Computed properties of Cd5SeS2Te2 (Cm)

This crystal was built from Cd5S3Te2 (Imm2; itself made from CdS by substitution) by replacing 33.3% of the S by Se in an ordered pattern.

The geometry is from HSE06 (VASP, 450 eV cutoff) under symmetry constraints. Values from r2SCAN (VASP) and the machine-learned potential SevenNet-l3i5+D3(BJ) follow a separate relaxation.

Computing times, on virtual CPUs of a shared Intel Xeon server
Method | k-points | One run
HSE06 (VASP) | 3×3×3 | 6 min on 12 CPUs
r2SCAN (VASP) | 6×6×6 | 3.3 min on 6 CPUs
TPSS (VASP) | 6×6×6 | 7 min on 4 CPUs
LMBJ (VASP) | 6×6×6 | 4.4 min on 4 CPUs
SevenNet-l3i5+D3(BJ) | n/a | under 1 s on 1 CPU
One run is the wall time to compute the 10-atom cell from scratch, at fixed geometry with those k-points, plus any analysis of its bands, orbitals and charges, which differs between methods. Semilocal runs correct the energies, forces and stresses of HSE06 (VASP) for a coarse k-mesh, and a single run's time leaves them out.

Spin-orbit coupling is left out of the properties listed below, though the crystal holds Te. The formation energy's elemental references include the S8 molecule. The HSE06 k-mesh is coarse, which can put its gap about 0.1 eV off.

data_Cd5SeS2Te2
_symmetry_space_group_name_H-M 'Cm'
_symmetry_Int_Tables_number 8
_cell_length_a 22.903
_cell_length_b 4.386
_cell_length_c 6.166
_cell_angle_alpha 90
_cell_angle_beta 105.6
_cell_angle_gamma 90
loop_
_atom_site_label
_atom_site_fract_x
_atom_site_fract_y
_atom_site_fract_z
Se1 0.0904 0 0.3401
S1 0.4978 0 0.7453
S2 0.9083 0 0.158
Cd1 0.8103 0 0.8404
Cd2 0.1935 0 0.224
Cd3 0.5908 0 0.5878
Cd4 0.9963 0 0.9698
Cd5 0.4091 0 0.3845
Te1 0.306 0 0.5538
Te2 0.6975 0 0.9463

Property | HSE06 | r2SCAN | SevenNet-l3i5+D3(BJ)
Band gap (eV) | 1.12 | 0.69 | n/a
Formation energy (eV/atom) | −0.659 | −0.671 | −0.513
Volume per atom (Å³) | 29.82 | 29.72 | 29.34
Bulk modulus (GPa) | n/a | n/a | 47

In HSE06 the gap is nearly direct. Local-orbital LDA in the program GPAW disagrees on the band gap, giving 0.05 eV. WC in the program Quantum ESPRESSO disagrees on the band gap, giving 0.11 eV.

At 0 K, SevenNet-l3i5+D3(BJ) finds no imaginary vibration in a supercell of 80 atoms.